CdHgZnSe3 (Pmm2)

CdHgZnSe3 was derived from CdHgZnS3 (Pmm2; itself made from CdS by substitution) by replacing S by Se.

Method
The geometry is from r2SCAN (our DFT code, 500 eV cutoff) under symmetry constraints. Single-point runs followed with the hybrid HSE06 (our DFT code).

Computing times, on virtual CPUs of a shared AMD EPYC server
Method | k-points | One run
r2SCAN (our DFT code) | 7×2×5 | 3.5 min on 1 CPU
GLLB-SC (GPAW) | 7×2×5 | not given
TASK (GPAW) | 7×2×5 | not given
PBEsol0 (VASP) | 4×1×3 | not given
HSE06 (our DFT code) | 4×1×3 | 74 s on 2 CPUs
One run is the wall time to compute the 12-atom cell from scratch, at fixed geometry with those k-points, plus any analysis of its bands, orbitals and charges, which differs between methods.

Spin-orbit coupling is left out of the properties listed below, though the crystal holds Hg. For the thermal conductivity, force constants were fitted to randomly displaced supercells, with k-meshes of their own, for the phonons' Boltzmann equation with three-phonon, four-phonon and isotope scattering. The crystal is perfect, ordered and at its 0 K volume, and conduction and scattering by electrons are left out. With r2SCAN or PBEsol, half of about 90 measured crystals came within a fifth and nine in ten within a factor of 2, not counting the softest and most anharmonic, for which no value is given. Heat that tunnels between modes is added, by Wigner's formula. Where a gap was too narrow for Born charges, long-range dipole forces are left out, which in tests changed a value by up to about 10%. A random alloy can conduct several times less than an ordered one, and tens of times less if its masses differ widely. A learned potential lacks long-range dipole forces, and is typically 10 to 25% from DFT.

Structure
The crystal is orthorhombic (Pmm2). Its primitive cell in extended XYZ format, in Å:
12
Lattice="4.2148 0 0 0 12.7044 0 0 0 6.0154" pbc="T T T"
Se 2.107 8.348 4.426
Se 0 6.352 1.673
Se 2.107 4.356 4.426
Se 0 2.021 1.387
Se 2.107 0 4.699
Se 0 10.683 1.387
Zn 2.107 6.352 3.002
Zn 0 0 0.009
Cd 0 8.417 0.005
Cd 0 4.287 0.005
Hg 2.107 2.075 3.024
Hg 2.107 10.63 3.024

Properties
Band gap (eV): r2SCAN gives 0.52, HSE06 gives 1.02
Formation energy (eV/atom): r2SCAN gives −0.611
Volume per atom (Å³): r2SCAN gives 26.84
Mean lattice thermal conductivity at 300 K (W/(m K)): r2SCAN gives 1.34

In r2SCAN the gap is direct; the valence edge is mainly Se p. PBEsol+D3(BJ) in the program Quantum ESPRESSO disagrees on the band gap, giving 0.00 eV. PBEsol in our DFT code disagrees on the band gap, giving 0.05 eV.

Stability
At 0 K, r2SCAN finds no imaginary vibration at the zone centre.